Relaxed structures: Ta5VN6

In Ta5VN6, a fraction x of the Ta atoms was replaced by Nb. Every composition used one cell of 12 atoms with 5 of these sites, and the atoms and the lattice relaxed.

Ta5VN6 (P-6), relaxed in LDA (VASP):
{"group": "P-6", "cell": {"a": 5.12, "c": 5.675}, "sites": [["N", "6l", 0.0594, 0.3295, 0.2543], ["Ta", "1a", 0, 0, 0], ["Ta", "1c", "1/3", "2/3", 0], ["Ta", "1d", "1/3", "2/3", 0.5], ["Ta", "2i", "2/3", "1/3", 0.2493], ["V", "1b", 0, 0, 0.5]]}

Ta5VN6 (P-6), relaxed in SCAN (VASP):
{"group": "P-6", "cell": {"a": 5.155, "c": 5.714}, "sites": [["N", "6l", 0.0579, 0.331, 0.2533], ["Ta", "1a", 0, 0, 0], ["Ta", "1c", "1/3", "2/3", 0], ["Ta", "1d", "1/3", "2/3", 0.5], ["Ta", "2i", "2/3", "1/3", 0.248], ["V", "1b", 0, 0, 0.5]]}

Ta5VN6 (P-6), relaxed in BLYP (SIESTA):
{"group": "P-6", "cell": {"a": 5.267, "c": 5.818}, "sites": [["N", "6l", 0.0561, 0.3317, 0.2526], ["Ta", "1a", 0, 0, 0], ["Ta", "1c", "1/3", "2/3", 0], ["Ta", "1d", "1/3", "2/3", 0.5], ["Ta", "2i", "2/3", "1/3", 0.2482], ["V", "1b", 0, 0, 0.5]]}

Ta4NbVN6 (P3), relaxed in PBEsol (Quantum ESPRESSO):
{"group": "P3", "cell": {"a": 5.14, "c": 5.699}, "sites": [["N", "3d", 0.0592, 0.3297, 0.254], ["N", "3d", 0.0613, 0.3299, 0.746], ["Nb", "1c", "2/3", "1/3", 0.7504], ["Ta", "1a", 0, 0, 0.999], ["Ta", "1b", "1/3", "2/3", 0.5008], ["Ta", "1b", "1/3", "2/3", 0.9993], ["Ta", "1c", "2/3", "1/3", 0.249], ["V", "1a", 0, 0, 0.5015]]}

Ta4NbVN6 (P3), relaxed in LDA (VASP):
{"group": "P3", "cell": {"a": 5.119, "c": 5.67}, "sites": [["N", "3d", 0.0591, 0.3293, 0.2543], ["N", "3d", 0.0609, 0.3295, 0.7457], ["Nb", "1c", "2/3", "1/3", 0.7501], ["Ta", "1a", 0, 0, 0.9991], ["Ta", "1b", "1/3", "2/3", 0.5007], ["Ta", "1b", "1/3", "2/3", 0.9994], ["Ta", "1c", "2/3", "1/3", 0.2493], ["V", "1a", 0, 0, 0.5013]]}

Ta4NbVN6 (P3), relaxed in SCAN (VASP):
{"group": "P3", "cell": {"a": 5.158, "c": 5.712}, "sites": [["N", "3d", 0.0577, 0.3309, 0.2533], ["N", "3d", 0.061, 0.331, 0.7468], ["Nb", "1c", "2/3", "1/3", 0.7513], ["Ta", "1a", 0, 0, 0.999], ["Ta", "1b", "1/3", "2/3", 0.5009], ["Ta", "1b", "1/3", "2/3", 0.9993], ["Ta", "1c", "2/3", "1/3", 0.248], ["V", "1a", 0, 0, 0.5012]]}

Ta4NbVN6 (P3), relaxed in BLYP (SIESTA):
{"group": "P3", "cell": {"a": 5.27, "c": 5.809}, "sites": [["N", "3d", 0.0558, 0.3315, 0.2526], ["N", "3d", 0.0595, 0.3317, 0.7474], ["Nb", "1c", "2/3", "1/3", 0.7513], ["Ta", "1a", 0, 0, 0.9987], ["Ta", "1b", "1/3", "2/3", 0.5011], ["Ta", "1b", "1/3", "2/3", 0.9992], ["Ta", "1c", "2/3", "1/3", 0.2481], ["V", "1a", 0, 0, 0.5017]]}

Ta2Nb3VN6 (P3), relaxed in PBEsol (Quantum ESPRESSO):
{"group": "P3", "cell": {"a": 5.142, "c": 5.698}, "sites": [["N", "3d", 0.0579, 0.3297, 0.254], ["N", "3d", 0.0599, 0.3298, 0.746], ["Nb", "1a", 0, 0, 0.999], ["Nb", "1b", "1/3", "2/3", 0.5008], ["Nb", "1c", "2/3", "1/3", 0.7503], ["Ta", "1b", "1/3", "2/3", 0.9993], ["Ta", "1c", "2/3", "1/3", 0.2491], ["V", "1a", 0, 0, 0.5016]]}

Ta2Nb3VN6 (P3), relaxed in LDA (VASP):
{"group": "P3", "cell": {"a": 5.119, "c": 5.667}, "sites": [["N", "3d", 0.0581, 0.3292, 0.2544], ["N", "3d", 0.0599, 0.3294, 0.7456], ["Nb", "1a", 0, 0, 0.9991], ["Nb", "1b", "1/3", "2/3", 0.5007], ["Nb", "1c", "2/3", "1/3", 0.7501], ["Ta", "1b", "1/3", "2/3", 0.9993], ["Ta", "1c", "2/3", "1/3", 0.2494], ["V", "1a", 0, 0, 0.5014]]}

Ta2Nb3VN6 (P3), relaxed in SCAN (VASP):
{"group": "P3", "cell": {"a": 5.166, "c": 5.722}, "sites": [["N", "3d", 0.0558, 0.331, 0.2532], ["N", "3d", 0.0592, 0.3311, 0.7469], ["Nb", "1a", 0, 0, 0.999], ["Nb", "1b", "1/3", "2/3", 0.5009], ["Nb", "1c", "2/3", "1/3", 0.7513], ["Ta", "1b", "1/3", "2/3", 0.9993], ["Ta", "1c", "2/3", "1/3", 0.2481], ["V", "1a", 0, 0, 0.5012]]}

Ta2Nb3VN6 (P3), relaxed in BLYP (SIESTA):
{"group": "P3", "cell": {"a": 5.278, "c": 5.819}, "sites": [["N", "3d", 0.0536, 0.3317, 0.2524], ["N", "3d", 0.0572, 0.3318, 0.7476], ["Nb", "1a", 0, 0, 0.9989], ["Nb", "1b", "1/3", "2/3", 0.5009], ["Nb", "1c", "2/3", "1/3", 0.7512], ["Ta", "1b", "1/3", "2/3", 0.999], ["Ta", "1c", "2/3", "1/3", 0.2481], ["V", "1a", 0, 0, 0.5019]]}

TaNb4VN6 (P-6), relaxed in PBEsol (Quantum ESPRESSO):
{"group": "P-6", "cell": {"a": 5.143, "c": 5.69}, "sites": [["N", "6l", 0.0595, 0.3297, 0.254], ["Nb", "1a", 0, 0, 0], ["Nb", "1d", "1/3", "2/3", 0.5], ["Nb", "2i", "2/3", "1/3", 0.2498], ["Ta", "1c", "1/3", "2/3", 0], ["V", "1b", 0, 0, 0.5]]}

TaNb4VN6 (P-6), relaxed in LDA (VASP):
{"group": "P-6", "cell": {"a": 5.119, "c": 5.66}, "sites": [["N", "6l", 0.0595, 0.3292, 0.2544], ["Nb", "1a", 0, 0, 0], ["Nb", "1d", "1/3", "2/3", 0.5], ["Nb", "2i", "2/3", "1/3", 0.2501], ["Ta", "1c", "1/3", "2/3", 0], ["V", "1b", 0, 0, 0.5]]}

TaNb4VN6 (P-6), relaxed in SCAN (VASP):
{"group": "P-6", "cell": {"a": 5.169, "c": 5.718}, "sites": [["N", "6l", 0.0589, 0.331, 0.2531], ["Nb", "1a", 0, 0, 0], ["Nb", "1d", "1/3", "2/3", 0.5], ["Nb", "2i", "2/3", "1/3", 0.2488], ["Ta", "1c", "1/3", "2/3", 0], ["V", "1b", 0, 0, 0.5]]}

TaNb4VN6 (P-6), relaxed in BLYP (SIESTA):
{"group": "P-6", "cell": {"a": 5.282, "c": 5.808}, "sites": [["N", "6l", 0.0568, 0.3317, 0.2523], ["Nb", "1a", 0, 0, 0], ["Nb", "1d", "1/3", "2/3", 0.5], ["Nb", "2i", "2/3", "1/3", 0.2488], ["Ta", "1c", "1/3", "2/3", 0], ["V", "1b", 0, 0, 0.5]]}

Nb5VN6 (P-6), relaxed in PBEsol (Quantum ESPRESSO):
{"group": "P-6", "cell": {"a": 5.143, "c": 5.688}, "sites": [["N", "6l", 0.0581, 0.3281, 0.2552], ["Nb", "1a", 0, 0, 0], ["Nb", "1c", "1/3", "2/3", 0], ["Nb", "1d", "1/3", "2/3", 0.5], ["Nb", "2i", "2/3", "1/3", 0.251], ["V", "1b", 0, 0, 0.5]]}

Nb5VN6 (P-6), relaxed in LDA (VASP):
{"group": "P-6", "cell": {"a": 5.119, "c": 5.656}, "sites": [["N", "6l", 0.0583, 0.3279, 0.2554], ["Nb", "1a", 0, 0, 0], ["Nb", "1c", "1/3", "2/3", 0], ["Nb", "1d", "1/3", "2/3", 0.5], ["Nb", "2i", "2/3", "1/3", 0.2511], ["V", "1b", 0, 0, 0.5]]}

Nb5VN6 (P-6), relaxed in SCAN (VASP):
{"group": "P-6", "cell": {"a": 5.171, "c": 5.721}, "sites": [["N", "6l", 0.057, 0.3289, 0.2548], ["Nb", "1a", 0, 0, 0], ["Nb", "1c", "1/3", "2/3", 0], ["Nb", "1d", "1/3", "2/3", 0.5], ["Nb", "2i", "2/3", "1/3", 0.2505], ["V", "1b", 0, 0, 0.5]]}

Nb5VN6 (P-6), relaxed in BLYP (SIESTA):
{"group": "P-6", "cell": {"a": 5.284, "c": 5.811}, "sites": [["N", "6l", 0.0545, 0.3291, 0.2544], ["Nb", "1a", 0, 0, 0], ["Nb", "1c", "1/3", "2/3", 0], ["Nb", "1d", "1/3", "2/3", 0.5], ["Nb", "2i", "2/3", "1/3", 0.2505], ["V", "1b", 0, 0, 0.5]]}
